Relaxed structures: HgZnS2

In HgZnS2, one Hg atom in 8 (site 1 of 2) was replaced by Ag or In. All runs used one cell of 32 atoms, in which the atoms and the lattice relaxed.

HgZnS2 (P3m1), relaxed in PBEsol (VASP):
{"group": "P3m1", "cell": {"a": 3.953, "c": 13.141}, "sites": [["Hg", "1a", 0, 0, 0.7442], ["Hg", "1b", "1/3", "2/3", 0.0153], ["S", "1a", 0, 0, 0.9344], ["S", "1b", "1/3", "2/3", 0.2064], ["S", "1b", "1/3", "2/3", 0.6644], ["S", "1c", "2/3", "1/3", 0.4365], ["Zn", "1b", "1/3", "2/3", 0.4891], ["Zn", "1c", "2/3", "1/3", 0.2596]]}

Ag substituting for Hg (site 1 of 2) in HgZnS2 (P3m1), 1 in 8, spin-polarized, relaxed in PBEsol (VASP):
{"group": "P3m1", "cell": {"a": 7.862, "c": 13.141}, "sites": [["Ag", "1a", 0, 0, 0.7428], ["Hg", "1c", "2/3", "1/3", 0.0116], ["Hg", "3d", 0.0058, 0.5029, 0.7429], ["Hg", "3d", 0.1625, 0.325, 0.0159], ["S", "1a", 0, 0, 0.9279], ["S", "1b", "1/3", "2/3", 0.4369], ["S", "1c", "2/3", "1/3", 0.2043], ["S", "1c", "2/3", "1/3", 0.6665], ["S", "3d", 0.0035, 0.5018, 0.9335], ["S", "3d", 0.1621, 0.3242, 0.666], ["S", "3d", 0.1666, 0.3333, 0.2067], ["S", "3d", 0.3336, 0.1668, 0.4371], ["Zn", "1b", "1/3", "2/3", 0.2599], ["Zn", "1c", "2/3", "1/3", 0.4906], ["Zn", "3d", 0.1671, 0.3342, 0.4908], ["Zn", "3d", 0.3346, 0.1673, 0.2602]]}

In substituting for Hg (site 1 of 2) in HgZnS2 (P3m1), 1 in 8, relaxed in PBEsol (VASP):
{"group": "P3m1", "cell": {"a": 7.89, "c": 13.276}, "sites": [["Hg", "1c", "2/3", "1/3", 0.0202], ["Hg", "3d", 0.1646, 0.3293, 0.0161], ["Hg", "3d", 0.5044, 0.0088, 0.7505], ["In", "1a", 0, 0, 0.7343], ["S", "1a", 0, 0, 0.9224], ["S", "1b", "1/3", "2/3", 0.4365], ["S", "1c", "2/3", "1/3", 0.2095], ["S", "1c", "2/3", "1/3", 0.6605], ["S", "3d", 0.1662, 0.3324, 0.2068], ["S", "3d", 0.1675, 0.335, 0.6637], ["S", "3d", 0.3327, 0.1664, 0.4361], ["S", "3d", 0.5004, 0.0008, 0.9366], ["Zn", "1b", "1/3", "2/3", 0.2591], ["Zn", "1c", "2/3", "1/3", 0.4864], ["Zn", "3d", 0.1663, 0.3327, 0.4873], ["Zn", "3d", 0.3322, 0.1661, 0.2599]]}
